Relaxed structures: CoSi

The amount of Al in CoSi was varied, by putting it in place of one Si atom in cells of 32, 16 and 8 atoms. In each cell the atoms and the lattice relaxed.

Al substituting for Si in CoSi (P213), 6.25% Al, spin-polarized, relaxed in PBEsol (GPAW):
{"group": "R3", "cell": {"a": 12.447, "c": 7.662}, "sites": [["Al", "3a", 0, 0, 0.8437], ["Co", "3a", 0, 0, 0.1519], ["Co", "9b", 0.0477, 0.7015, 0.9514], ["Co", "9b", 0.0496, 0.2054, 0.9545], ["Co", "9b", 0.1346, 0.014, 0.6128], ["Co", "9b", 0.1535, 0.452, 0.9505], ["Co", "9b", 0.1668, 0.8327, 0.4786], ["Si", "9b", 0.0213, 0.885, 0.386], ["Si", "9b", 0.0219, 0.3857, 0.3863], ["Si", "9b", 0.0315, 0.8139, 0.7193], ["Si", "9b", 0.1663, 0.8323, 0.1768], ["Si", "9b", 0.1891, 0.7188, 0.7186]]}

Al substituting for Si in CoSi (P213), 12.5% Al, spin-polarized, relaxed in PBEsol (GPAW):
{"group": "R3", "cell": {"a": 6.228, "c": 15.4}, "sites": [["Al", "3a", 0, 0, 0.4216], ["Co", "3a", 0, 0, 0.0728], ["Co", "3a", 0, 0, 0.5751], ["Co", "9b", 0.091, 0.3967, 0.9735], ["Co", "9b", 0.0967, 0.4114, 0.4765], ["Si", "3a", 0, 0, 0.9222], ["Si", "9b", 0.0384, 0.7669, 0.6932], ["Si", "9b", 0.0469, 0.7721, 0.1929]]}

Al substituting for Si in CoSi (P213), 25% Al, spin-polarized, relaxed in PBEsol (GPAW):
{"group": "R3", "cell": {"a": 6.243, "c": 7.765}, "sites": [["Al", "3a", 0, 0, 0.6555], ["Co", "3a", 0, 0, 0.3505], ["Co", "9b", 0.0904, 0.6849, 0.5511], ["Si", "9b", 0.043, 0.2754, 0.1136]]}
